Sm2Co3Zn9 (Cmcm)

The starting structure is that of Nd2Co3Ga9 (Cmcm), with Nd replaced by Sm, and Ga replaced by Zn.

VASP relaxed the atoms and the lattice in PBE, with PBE PAW potentials (Co, Zn, Sm_3), a 520 eV cutoff, Gaussian smearing of 0.1 eV and 4×4×3 k-points along the computed cell's own vectors. The spins are collinear and spin–orbit coupling is left out, so no moment has an orbital part. An atom's moment is the part within a sphere round it, so the atoms' moments needn't add up to the cell's. In a test, such moments on V to Ni lay typically 0.2 to 0.4 μB from measured ordered moments. In a test, a search of spin orders like the one below ended with antiparallel spins for three in four known antiferromagnets, and with parallel ones for seven in eight ferromagnets.

Computing times, on virtual CPUs of a shared server
Method | k-points | Work | Runs | Total CPU time
PBE (VASP) | 4×4×3 | 1 cell of 28 atoms, relaxed | 6 | 32 h
A total includes any relaxation, mostly from another method's geometry, and further runs for band edges, spin states, other properties or references, whose cells and meshes can differ.

The 4f electrons of Sm are frozen in the core, as in Sm³⁺, so no computed moment includes theirs. By Hund's rules the free ion has 0.71 μB, from spin and orbit together, and a crystal's field can lower that. The PBE formation energy is against the pure elements, each relaxed by the same method, and has no fitted corrections. In a test on known compounds, such values lay typically 0.05 eV per atom from measured enthalpies, and over 0.18 in one case of ten. It doesn't show whether the crystal is stable against other compounds.

The crystal is orthorhombic, Cmcm (No. 63), with a = 12.576 Å, b = 7.751 Å, c = 9.252 Å. These and the sites are of the conventional cell, and the computed one has 28 atoms.

Element | Site | Position | Spin moment in PBE, without the 4f electrons of Sm (μB)
Co | 4a | 0, 0, 0 | 0.83
Co | 8e | 0.3170, 0, 0 | 0.50
Zn | 16h | 0.3372, 0.3165, 0.0735 | 0.00
Zn | 8f | 0, 0.3419, 0.0377 | −0.01
Zn | 4c | 0, 0.1372, 3/4 | 0.00
Zn | 8g | 0.3898, 0.0397, 1/4 | 0.00
Sm | 8g | 0.1577, 0.1543, 1/4 | −0.02

Net spin moment of the 28-atom cell, without the 4f electrons of Sm: PBE gives 3.47 μB
Formation energy: PBE gives −0.171 eV/atom
Volume: PBE gives 16.10 Å³ per atom

In PBE the state given has parallel spins, and no gap or one of under 0.1 eV. Its spins started with sizes of 2.5 μB on Co. The crystal was first relaxed from a start with parallel spins, and two other patterns of signs were then tried at that geometry. The first state is the one given. The nearest other had antiparallel spins that cancel, and lay 5 meV per atom of Co above it. So small a difference leaves the true order open. The relaxation kept the symmetry of the atoms and their starting spins. Any distortions of under 0.02 Å were then averaged out.